Computed properties of Hf5NbRh4 (P4/mmm)

The starting structure is a calculated one from the Alexandria database (agm003649028).

The geometry is from r2SCAN (our DFT code, 500 eV cutoff) under symmetry constraints. Single-point runs followed with the hybrid HSE06 (our DFT code). Values from PBEsol (our DFT code) and the machine-learned potential MACE-MPA-0 follow a separate relaxation.

Computing times, on virtual CPUs of a shared AMD EPYC server
Method | k-points | One run
r2SCAN (our DFT code) | 10×10×2 | 91 s on 1 CPU
r2SCAN (VASP) | 10×10×2 | not given
PBEsol (our DFT code) | 10×10×2 | 56 s on 1 CPU
r2SCAN+SOC (our DFT code) | 10×10×2 | 1.7 min on 2 CPUs
HSE06 (our DFT code) | 10×10×2 | 63 s on 8 CPUs
MACE-MPA-0 | n/a | under 1 s on 1 CPU
One run is the wall time to compute the 10-atom cell from scratch, at fixed geometry with those k-points, plus any analysis of its bands, orbitals and charges, which differs between methods.

HSE06 tends to make a metal's bands too wide and its moments too large, so a GGA is often nearer to measurement. The density of states is a broadened average over interpolated bands, and can be 20% or more from the value at the Fermi level itself.

Property | Method and value
Formation energy (eV/atom) | r2SCAN gives −0.722, PBEsol gives −0.675, MACE-MPA-0 gives −0.718
Volume per atom (Å³) | r2SCAN gives 17.69, PBEsol gives 17.31, MACE-MPA-0 gives 17.96
Bulk modulus (GPa) | PBEsol gives 179, MACE-MPA-0 gives 164
Density of states at E_F (states/eV per atom) | r2SCAN gives 0.73, HSE06 gives 0.60, PBEsol gives 0.75
Highest phonon at Γ (cm⁻¹) | PBEsol gives 207, MACE-MPA-0 gives 217

It has no band gap in r2SCAN, and the states at the Fermi level are mainly Hf d and Rh d. It has none in HSE06 either.

At 0 K, PBEsol finds no imaginary vibration at the zone centre.

The crystal is tetragonal (P4/mmm). Its primitive cell in extended XYZ format, in Å:
10
Lattice="3.3057 0 0 0 3.3057 0 0 0 16.1867" pbc="T T T"
Nb 1.653 1.653 8.093
Rh 1.653 1.653 1.561
Rh 1.653 1.653 14.626
Rh 1.653 1.653 4.655
Rh 1.653 1.653 11.532
Hf 0 0 0
Hf 0 0 3.155
Hf 0 0 13.032
Hf 0 0 6.346
Hf 0 0 9.84